Relaxed structures: SnO

Sheets with different numbers of (100) layers were taken from layered SnO, stacked as in the bulk. Each sheet stands free in vacuum, and its atoms and in-plane lattice relaxed.

A sheet of SnO (Pnma), 1 layer, relaxed in rVV10:
4
Lattice="3.4265 0 0 0 3.8861 0 0 0 15.6891" pbc="T T F"
Sn 2.57 2.848 6.497
O 0.857 1.647 7.16
O 2.57 3.59 8.529
Sn 0.857 0.905 9.192

A sheet of SnO (Pnma), 2 layers, relaxed in rVV10:
8
Lattice="3.4265 0 0 0 3.8906 0 0 0 21.6009" pbc="T T F"
Sn 2.57 2.833 6.476
O 0.857 1.632 7.137
O 2.57 3.576 8.506
Sn 0.857 0.887 9.17
Sn 2.57 3.004 12.431
O 0.857 0.315 13.095
O 2.57 2.258 14.464
Sn 0.857 1.057 15.125

A sheet of SnO (Pnma), 3 layers, relaxed in rVV10:
12
Lattice="3.4267 0 0 0 3.8978 0 0 0 27.5127" pbc="T T F"
Sn 2.57 2.85 6.475
O 0.857 1.651 7.137
O 2.57 3.598 8.504
Sn 0.857 0.9 9.168
Sn 2.57 3.001 12.41
O 0.857 0.305 13.072
O 2.57 2.254 14.441
Sn 0.857 1.052 15.102
Sn 2.57 2.849 18.345
O 0.857 1.649 19.009
O 2.57 3.6 20.376
Sn 0.857 0.901 21.037

A sheet of SnO (Pnma), 4 layers, relaxed in rVV10:
16
Lattice="3.4273 0 0 0 3.9065 0 0 0 33.4245" pbc="T T F"
Sn 2.57 2.859 6.495
O 0.857 1.661 7.157
O 2.57 3.612 8.521
Sn 0.857 0.904 9.185
Sn 2.57 2.993 12.416
O 0.857 0.287 13.077
O 2.57 2.24 14.444
Sn 0.857 1.039 15.105
Sn 2.57 2.867 18.32
O 0.857 1.666 18.981
O 2.57 3.619 20.347
Sn 0.857 0.914 21.009
Sn 2.57 3.002 24.239
O 0.857 0.295 24.904
O 2.57 2.246 26.267
Sn 0.857 1.047 26.93
